Monoclinic RbLiTl2BrCl3 from first principles

RbLiTl2BrCl3 was derived from RbKTl2Cl4 (P2/m) by replacing 25% of the Cl by Br in an ordered pattern, then replacing K by Li.

The geometry is from r2SCAN (our DFT code, 500 eV cutoff) under symmetry constraints. Single-point runs followed with the hybrid HSE06 (our DFT code). Values from PBEsol (our DFT code) follow a separate relaxation.

Computing times, on virtual CPUs of a shared Intel Xeon server
Method | k-points | One run
r2SCAN (our DFT code) | 3×5×3 | 64 s on 1 CPU
PBEsol (our DFT code) | 3×5×3 | 33 s on 1 CPU
LAK (VASP) | 3×5×3 | not given
RS-DDH (VASP) | 2×3×2 | not given
HSE06 (our DFT code) | 2×3×2 | 58 s on 1 CPU
One run is the wall time to compute the 8-atom cell from scratch, at fixed geometry with those k-points, plus any analysis of its bands, orbitals and charges, which differs between methods. One run of RS-DDH (VASP) leaves out the run for its permittivity.

Spin-orbit coupling is left out of the properties listed below, though the crystal holds Tl. The formation energy's elemental references include the Br2 molecule.

The crystal is monoclinic (Pm). Its primitive cell in JSON:
{"lattice_angstrom": [[8.1658, 0.0, 0.0138], [0.0, 4.2393, 0.0], [-2.7136, 0.0, 7.5412]], "species": ["Br", "Cl", "Cl", "Cl", "Li", "Rb", "Tl", "Tl"], "fractional": [[0.2434, 0.0, 0.7465], [0.8141, 0.0, 0.3301], [0.2871, 0.5, 0.2176], [0.7748, 0.5, 0.7191], [0.8962, 0.5, 0.4931], [0.9927, 0.0, 0.0154], [0.4983, 0.5, 0.9831], [0.4934, 0.0, 0.4951]]}

Band gap (eV): r2SCAN gives 3.65, HSE06 gives 4.16, PBEsol gives 3.20
Formation energy (eV/atom): r2SCAN gives −1.572, PBEsol gives −1.373
Volume per atom (Å³): r2SCAN gives 32.65, PBEsol gives 31.44
Harmonic-mean electron mass (m_e): r2SCAN gives 0.838, PBEsol gives 0.809

In r2SCAN the gap is indirect; the valence edge is mainly Br p, Cl p and Tl s; the conduction edge is mainly Tl p. The hybrid RS-DDH in the program VASP disagrees on the band gap, giving 5.31 eV.

At 0 K, r2SCAN finds a vibration that is very soft or unstable.